Computed properties of Au4BrCl3 (Imm2)

Au4BrCl3 was modelled from AuCl (I41/amd) by replacing 25% of the Cl by Br in an ordered pattern.

We optimised the atoms and lattice with plane-wave PBE+D3(BJ) in VASP, keeping the symmetry. We then ran the hybrid HSE06 (VASP) and r2SCAN+D3(BJ) (GPAW) on the result.

Computing times, on virtual CPUs of a shared server
Method | k-points | One run
PBE+D3(BJ) (VASP) | 5×5×5 | not given
r2SCAN+D3(BJ) (GPAW) | 5×5×5 | 8 min on 4 CPUs
HSE06 (VASP) | 3×3×3 | not given
One run is the wall time to compute the 8-atom cell from scratch, at fixed geometry with those k-points, plus any analysis of its bands, orbitals and charges, which differs between methods.

The formation energy's elemental references include the Br2 molecule.

The crystal is orthorhombic (Imm2). Its primitive cell in POSCAR format:
Au4BrCl3
1.0
-3.4118 3.4558 4.3212
3.4118 -3.4558 4.3212
3.4118 3.4558 -4.3212
Br Cl Au
1 3 4
Direct
0.6841 0.6841 0
0.3008 0.3008 0
0.4449 0.9449 0.5
0.0662 0.5662 0.5
0.8789 0.6227 0.7438
0.8729 0.1231 0.7498
0.3733 0.1231 0.2502
0.8789 0.1352 0.2562

Property | Method and value
Band gap (eV) | PBE+D3(BJ) gives 1.57, HSE06 gives 2.38, r2SCAN+D3(BJ) gives 1.92
Formation energy (eV/atom) | PBE+D3(BJ) gives −0.189
Volume per atom (Å³) | PBE+D3(BJ) gives 25.47
Mean static permittivity | PBE+D3(BJ) gives 6.0
Bulk modulus (GPa) | PBE+D3(BJ) gives 20
Harmonic-mean electron mass (m_e) | PBE+D3(BJ) gives 0.190
Harmonic-mean hole mass (m_e) | PBE+D3(BJ) gives 0.39
Long-wavelength refractive index | PBE+D3(BJ) gives 2.36
Shear modulus (GPa) | PBE+D3(BJ) gives 3

In PBE+D3(BJ) the gap is direct; the valence edge is mainly Au d; the conduction edge is mainly Au p. Local-orbital PBE+D3(BJ) in the program GPAW disagrees on the harmonic-mean electron mass, giving 0.725 m_e.

At 0 K, PBE+D3(BJ) finds no imaginary vibration at the zone centre.